Computed properties of LaTiO2S (P4/mmm)

The starting structure is that of LaTiO3 (Pm-3m), with 1/3 of the O replaced by S in one ordered arrangement.

PBE: plane-wave DFT (VASP), gave the structure
MACE-MPA-0: machine-learned potential, relaxed for itself

Computing times, on virtual CPUs of a shared server
Method | k-points | One run
PBE (VASP) | 10×10×8 | 2 min on 1 CPU
r2SCAN+rVV10 (VASP) | 10×10×8 | 3.6 min on 2 CPUs
MACE-MPA-0 | n/a | under 1 s on 1 CPU
One run is the wall time to compute the 5-atom cell from scratch, at fixed geometry with those k-points, plus any analysis of its bands, orbitals and charges, which differs between methods.

A machine-learned potential finds that this structure, once disturbed, distorts and gains at least 178 meV per atom. The density of states is a broadened average over interpolated bands, and can be 20% or more from the value at the Fermi level itself. The formation energy's elemental references include the S8 molecule.

The crystal is tetragonal (P4/mmm). Its primitive cell in fractional coordinates:
a, b, c = 4, 4, 4.796 Å; α, β, γ = 90°, 90°, 90°
O 0 0.5 0.5
O 0.5 0 0.5
S 0.5 0.5 0
Ti 0.5 0.5 0.5
La 0 0 0

Property | PBE | MACE-MPA-0
Formation energy (eV/atom) | −2.534 | −2.658
Volume per atom (Å³) | 15.35 | 15.14
Bulk modulus (GPa) | n/a | 150
Density of states at E_F (states/eV per atom) | 0.39 | n/a
Highest phonon at Γ (cm⁻¹) | n/a | 380

It has no band gap in PBE, and the states at the Fermi level are mainly Ti d.

At 0 K, local-orbital PBE in the program SIESTA finds it unstable, with imaginary vibration at the zone centre (down to 128i cm⁻¹).